Relaxed structures: KTiPBr

Films of KTiPBr with (11-20) faces were cut to different thicknesses. Each has the bulk's composition, and bare surfaces. Indices refer to the conventional cell of the ordered crystal (R3m). The in-plane lattice was held at the bulk's, and all atoms relaxed.

The (11-20) surface of KTiPBr (R3m), 3.8 Å film, spin-polarized, relaxed in PBEsol (GPAW):
8
Lattice="7.8776 -0.003 0 -1.8102 6.2896 0 0 0 14.8872" pbc="T T F"
K 1.825 6.196 6.079
P 1.026 1.94 6.35
Br 5.128 4.38 6.288
Ti -0.688 3.203 7.377
Ti 0.217 0.058 7.51
P 0.121 5.085 8.538
Br 6.033 1.235 8.599
K 2.73 3.051 8.808

The (11-20) surface of KTiPBr (R3m), 5.7 Å film, spin-polarized, relaxed in PBEsol (GPAW) (doubtful: the cells may differ in a second way, such as a distortion that only some of them made, so their differences needn't come from the stated change):
12
Lattice="7.8776 -0.003 0 -1.8102 6.2896 0 0 0 16.7744" pbc="T T F"
Br 4.998 3.305 5.625
K 3.474 0.151 5.762
P 1.153 2.112 6.4
Ti -0.786 3.16 7.073
Ti 0.64 0.987 8.387
Br 5.932 1.124 8.387
K 3.199 3.66 8.387
P -0.146 5.061 8.387
Ti -0.786 3.16 9.702
P 1.153 2.112 10.374
K 3.474 0.151 11.012
Br 4.998 3.305 11.15

The (11-20) surface of KTiPBr (R3m), 7.5 Å film, spin-polarized, relaxed in PBEsol (GPAW) (doubtful: the cells may differ in a second way, such as a distortion that only some of them made, so their differences needn't come from the stated change):
16
Lattice="7.8776 -0.003 0 -1.8102 6.2896 0 0 0 18.6617" pbc="T T F"
K 0.896 5.536 5.507
P 1.058 2.091 6.222
Br 5.765 4.547 6.28
Ti 0.337 0.495 7.824
Br 5.625 1.033 7.788
Ti -0.425 2.993 7.832
K 3.296 3.348 8.057
P -0.158 5.106 8.964
P 0.747 1.961 9.698
K 4.201 0.204 10.605
Ti -0.569 3.64 10.838
Ti -1.331 6.138 10.83
Br 4.72 4.177 10.874
Br 6.67 1.402 12.382
P 0.153 5.236 12.44
K 1.801 2.391 13.155
